Relaxed structures: Hf2NbFe4Ge4

In Hf2NbFe4Ge4, the spins of the Fe atoms were started parallel, alternating in sign from one plane of Fe to the next, or absent. Indices refer to the conventional cell of the ordered crystal (Immm). The atoms, the lattice and the sizes of the moments relaxed in each state.

Hf2NbFe4Ge4 (Immm), spins ferromagnetic, relaxed in r2SCAN (our DFT code):
{"group": "Immm", "cell": {"a": 3.951, "b": 6.56, "c": 12.761}, "sites": [["Fe", "8l", 0, 0.1894, 0.1788], ["Ge", "4g", 0, 0.295, 0], ["Ge", "4j", 0, 0.5, 0.2857], ["Hf", "4i", 0, 0, 0.3717], ["Nb", "2b", 0, 0.5, 0.5]]}

Hf2NbFe4Ge4 (Immm), spins ferromagnetic, relaxed in PBEsol (GPAW):
{"group": "Immm", "cell": {"a": 3.846, "b": 6.497, "c": 12.703}, "sites": [["Fe", "8l", 0, 0.1953, 0.1786], ["Ge", "4g", 0, 0.2926, 0], ["Ge", "4j", 0, 0.5, 0.2862], ["Hf", "4i", 0, 0, 0.3726], ["Nb", "2b", 0, 0.5, 0.5]]}

Hf2NbFe4Ge4 (Immm), no spin, relaxed in r2SCAN (our DFT code):
{"group": "Immm", "cell": {"a": 3.827, "b": 6.446, "c": 12.798}, "sites": [["Fe", "8l", 0, 0.1971, 0.1767], ["Ge", "4g", 0, 0.2918, 0], ["Ge", "4j", 0, 0.5, 0.2868], ["Hf", "4i", 0, 0, 0.3702], ["Nb", "2b", 0, 0.5, 0.5]]}

Hf2NbFe4Ge4 (Immm), no spin, relaxed in PBEsol (GPAW):
{"group": "Immm", "cell": {"a": 3.813, "b": 6.447, "c": 12.754}, "sites": [["Fe", "8l", 0, 0.1972, 0.1769], ["Ge", "4g", 0, 0.292, 0], ["Ge", "4j", 0, 0.5, 0.2872], ["Hf", "4i", 0, 0, 0.3714], ["Nb", "2b", 0, 0.5, 0.5]]}
